Relaxed structures: Hf4S2Se3Te3

One point defect at a time was put into Hf4S2Se3Te3: Se vacancy (site 2 of 3); Te-on-Se antisite (site 2 of 3); Te vacancy (site 2 of 3). The perfect cell has 36 atoms. Its lattice was held, and the atoms relaxed.

Hf4S2Se3Te3 (P3m1), relaxed in PBE+D3(BJ) (VASP):
{"group": "P3m1", "cell": {"a": 3.739, "c": 24.92}, "sites": [["Hf", "1c", "2/3", "1/3", 0.2601], ["Hf", "1c", "2/3", "1/3", 0.519], ["Hf", "1c", "2/3", "1/3", 0.7416], ["Hf", "1c", "2/3", "1/3", 0.9841], ["S", "1a", 0, 0, 0.6869], ["S", "1b", "1/3", "2/3", 0.5715], ["Se", "1a", 0, 0, 0.9227], ["Se", "1b", "1/3", "2/3", 0.3217], ["Se", "1b", "1/3", "2/3", 0.8058], ["Te", "1a", 0, 0, 0.1842], ["Te", "1a", 0, 0, 0.4423], ["Te", "1b", "1/3", "2/3", 0.0601]]}

A neutral Se vacancy (site 2 of 3) in Hf4S2Se3Te3 (P3m1), 36-atom cell, relaxed in PBE+D3(BJ) (VASP):
{"group": "P31m", "cell": {"a": 6.477, "c": 24.92}, "sites": [["Hf", "3c", 0, 0.6287, 0.0116], ["Hf", "3c", 0, 0.6661, 0.7408], ["Hf", "3c", 0, 0.6665, 0.2586], ["Hf", "3c", 0, 0.6666, 0.4818], ["S", "1a", 0, 0, 0.3132], ["S", "2b", "1/3", "2/3", 0.3132], ["S", "3c", 0, 0.3333, 0.4293], ["Se", "2b", "1/3", "2/3", 0.078], ["Se", "3c", 0, 0.3326, 0.1941], ["Se", "3c", 0, 0.3331, 0.6792], ["Te", "1a", 0, 0, 0.5586], ["Te", "1a", 0, 0, 0.816], ["Te", "2b", "1/3", "2/3", 0.5586], ["Te", "2b", "1/3", "2/3", 0.8169], ["Te", "3c", 0, 0.3169, 0.9384]]}

A neutral Te-on-Se antisite (site 2 of 3) in Hf4S2Se3Te3 (P3m1), 36-atom cell, relaxed in PBE+D3(BJ) (VASP):
{"group": "P31m", "cell": {"a": 6.477, "c": 24.92}, "sites": [["Hf", "3c", 0, 0.6611, 0.0126], ["Hf", "3c", 0, 0.6667, 0.4815], ["Hf", "3c", 0, 0.6667, 0.7391], ["Hf", "3c", 0, 0.6669, 0.2605], ["S", "1a", 0, 0, 0.3151], ["S", "2b", "1/3", "2/3", 0.3151], ["S", "3c", 0, 0.3333, 0.4291], ["Se", "2b", "1/3", "2/3", 0.0749], ["Se", "3c", 0, 0.3334, 0.6775], ["Se", "3c", 0, 0.3344, 0.1963], ["Te", "1a", 0, 0, 0.085], ["Te", "1a", 0, 0, 0.5582], ["Te", "1a", 0, 0, 0.8148], ["Te", "2b", "1/3", "2/3", 0.5582], ["Te", "2b", "1/3", "2/3", 0.815], ["Te", "3c", 0, 0.3305, 0.9369]]}

A neutral Te vacancy (site 2 of 3) in Hf4S2Se3Te3 (P3m1), 36-atom cell, relaxed in PBE+D3(BJ) (VASP):
{"group": "P31m", "cell": {"a": 6.477, "c": 24.92}, "sites": [["Hf", "3c", 0, 0.3333, 0.4811], ["Hf", "3c", 0, 0.3338, 0.2589], ["Hf", "3c", 0, 0.3339, 0.7392], ["Hf", "3c", 0, 0.3797, 0.0182], ["S", "1a", 0, 0, 0.4286], ["S", "2b", "1/3", "2/3", 0.4286], ["S", "3c", 0, 0.6668, 0.3135], ["Se", "1a", 0, 0, 0.1949], ["Se", "1a", 0, 0, 0.6777], ["Se", "2b", "1/3", "2/3", 0.1944], ["Se", "2b", "1/3", "2/3", 0.6777], ["Se", "3c", 0, 0.6951, 0.0771], ["Te", "2b", "1/3", "2/3", 0.9377], ["Te", "3c", 0, 0.6667, 0.5578], ["Te", "3c", 0, 0.668, 0.8152]]}
